Relaxed structures: YbOs2Si2

In YbOs2Si2, one Si atom in 10 was replaced by Ga or Ge. All runs used one cell of 25 atoms, in which the atoms and the lattice relaxed.

YbOs2Si2 (I4/mmm), relaxed in r2SCAN (VASP):
{"group": "I4/mmm", "cell": {"a": 4.181, "c": 9.559}, "sites": [["Os", "4d", 0, 0.5, 0.25], ["Si", "4e", 0, 0, 0.3691], ["Yb", "2a", 0, 0, 0]]}

YbOs2Si2 (I4/mmm), relaxed in PBEsol (VASP):
{"group": "I4/mmm", "cell": {"a": 4.145, "c": 9.596}, "sites": [["Os", "4d", 0, 0.5, 0.25], ["Si", "4e", 0, 0, 0.3715], ["Yb", "2a", 0, 0, 0]]}

Ga substituting for Si in YbOs2Si2 (I4/mmm), 1 in 10, relaxed in r2SCAN (VASP):
{"group": "I4", "cell": {"a": 9.335, "c": 9.653}, "sites": [["Ga", "2a", 0, 0, 0.8179], ["Os", "4b", 0, 0.5, 0.4512], ["Os", "8c", 0.1004, 0.2011, 0.4476], ["Os", "8c", 0.1009, 0.202, 0.9545], ["Si", "2a", 0, 0, 0.561], ["Si", "8c", 0.1004, 0.6995, 0.0707], ["Si", "8c", 0.1009, 0.6985, 0.3308], ["Yb", "2a", 0, 0, 0.2002], ["Yb", "8c", 0.0999, 0.7009, 0.7009]]}

Ga substituting for Si in YbOs2Si2 (I4/mmm), 1 in 10, relaxed in PBEsol (VASP):
{"group": "I4", "cell": {"a": 9.255, "c": 9.678}, "sites": [["Ga", "2a", 0, 0, 0.8149], ["Os", "4b", 0, 0.5, 0.4513], ["Os", "8c", 0.1004, 0.2011, 0.9548], ["Os", "8c", 0.1005, 0.2015, 0.4472], ["Si", "2a", 0, 0, 0.5624], ["Si", "8c", 0.1007, 0.6992, 0.0733], ["Si", "8c", 0.1014, 0.6981, 0.3287], ["Yb", "2a", 0, 0, 0.2009], ["Yb", "8c", 0.1, 0.7009, 0.7007]]}

Ge substituting for Si in YbOs2Si2 (I4/mmm), 1 in 10, relaxed in r2SCAN (VASP):
{"group": "I4", "cell": {"a": 9.349, "c": 9.615}, "sites": [["Ge", "2a", 0, 0, 0.8212], ["Os", "4b", 0, 0.5, 0.4511], ["Os", "8c", 0.1007, 0.201, 0.4491], ["Os", "8c", 0.1008, 0.2015, 0.9524], ["Si", "2a", 0, 0, 0.5613], ["Si", "8c", 0.0999, 0.7, 0.0704], ["Si", "8c", 0.1, 0.6992, 0.3312], ["Yb", "2a", 0, 0, 0.2012], ["Yb", "8c", 0.0995, 0.7003, 0.7004]]}

Ge substituting for Si in YbOs2Si2 (I4/mmm), 1 in 10, relaxed in PBEsol (VASP):
{"group": "I4", "cell": {"a": 9.269, "c": 9.645}, "sites": [["Ge", "2a", 0, 0, 0.8188], ["Os", "4b", 0, 0.5, 0.4512], ["Os", "8c", 0.1006, 0.2012, 0.9524], ["Os", "8c", 0.1009, 0.2013, 0.4491], ["Si", "2a", 0, 0, 0.563], ["Si", "8c", 0.0999, 0.7, 0.0728], ["Si", "8c", 0.1001, 0.6991, 0.329], ["Yb", "2a", 0, 0, 0.2015], ["Yb", "8c", 0.0995, 0.7003, 0.7003]]}
